Relaxed structures: W4MoN5

The amount of S in W4MoN5 was varied, by putting it in place of one N atom (site 3 of 5) in cells of 20 and 10 atoms. In each cell the atoms and the lattice relaxed.

S substituting for N (site 3 of 5) in W4MoN5 (Amm2), 10% S, relaxed in PBE (VASP):
20
Lattice="2.8738 2.8855 -0.0054 -2.8738 2.8855 -0.0054 0 -1.4649 13.5238" pbc="T T T"
N 0 0.003 1.657
N 0 2.892 1.657
W -1.438 1.45 2.525
W 1.438 1.45 2.525
N 0 1.494 4.167
N 0 4.296 4.163
Mo -1.434 2.896 4.843
Mo 1.434 2.896 4.843
S 0 -0.026 6.963
N 0 2.855 7.944
W -1.435 1.409 8.542
W 1.435 1.409 8.542
N 0 1.379 10.208
N 0 4.339 10.204
W -1.423 2.861 11.011
W 1.423 2.861 11.011
N 0 -0.022 12.665
N 0 2.863 12.677
W -1.438 1.422 13.508
W 1.438 1.422 13.508

S substituting for N (site 3 of 5) in W4MoN5 (Amm2), 20% S, relaxed in PBE (VASP):
10
Lattice="0 -2.9184 0 2.9011 0 0 0 1.4592 13.6867" pbc="T T T"
W 1.451 0 0.009
N 0 0 1.662
W 1.451 -1.459 2.542
N 0 -1.459 4.168
Mo 1.451 0 4.809
S 0 0 7.389
W 1.451 -1.459 8.779
N 0 -1.459 10.422
W 1.451 0 11.22
N 0 0 12.872
